Orthorhombic WInO4 from first principles

This crystal was built from WAlO4 (P21/c) by rearranging the Al and W atoms into a pattern of space group Pmmm, then replacing Al by In.

Method
The geometry is from r2SCAN (VASP, 520 eV cutoff) under symmetry constraints. Single-point runs followed with the hybrid HSE06 (VASP). Values from the machine-learned potential PET-OMAD-S follow a separate relaxation.

Computing times, on virtual CPUs of a shared Intel Xeon server
Method | k-points | One run
r2SCAN (VASP) | 12×5×5 | 3.2 min on 4 CPUs
LAK (VASP) | 12×5×5 | 3.8 min on 6 CPUs
MGGAC (VASP) | 12×5×5 | 3.6 min on 4 CPUs
HSE06 (VASP) | 12×6×6 | 3.7 h on 16 CPUs
PET-OMAD-S | n/a | under 1 s on 1 CPU
One run is the wall time to compute the 12-atom cell from scratch, at fixed geometry with those k-points, plus any analysis of its bands, orbitals and charges, which differs between methods. HSE06 (VASP) takes its exact exchange from every second k-point along each axis.

HSE06 tends to make a metal's bands too wide and its moments too large, so a GGA is often nearer to measurement. The density of states is a broadened average over interpolated bands, and can be 20% or more from the value at the Fermi level itself.

Structure
{"space_group": "Pmmm (No. 47)", "abc_angstrom": [3.074, 6.804, 7.041], "angles": [90, 90, 90], "sites": [["O", "2n", 0, 0.2041, 0.5], ["O", "2m", 0, 0.2914, 0], ["O", "2t", 0.5, 0.5, 0.2645], ["O", "2s", 0.5, 0, 0.1762], ["In", "1d", 0.5, 0, 0.5], ["W", "1f", 0.5, 0.5, 0], ["In", "1g", 0, 0.5, 0.5], ["W", "1a", 0, 0, 0]]}

Properties
Formation energy (eV/atom): r2SCAN gives −1.919
Volume per atom (Å³): r2SCAN gives 12.27, PET-OMAD-S gives 12.22
Bulk modulus (GPa): PET-OMAD-S gives 185
Density of states within 0.4 eV of E_F (states/eV per atom): r2SCAN gives 0.28, HSE06 gives 0.18

It has no band gap in r2SCAN, and the states at the Fermi level are mainly W d. It has none in HSE06 either.

Stability
At 0 K, PET-OMAD-S finds it unstable, with imaginary vibration in a supercell of 24 atoms (down to 204i cm⁻¹).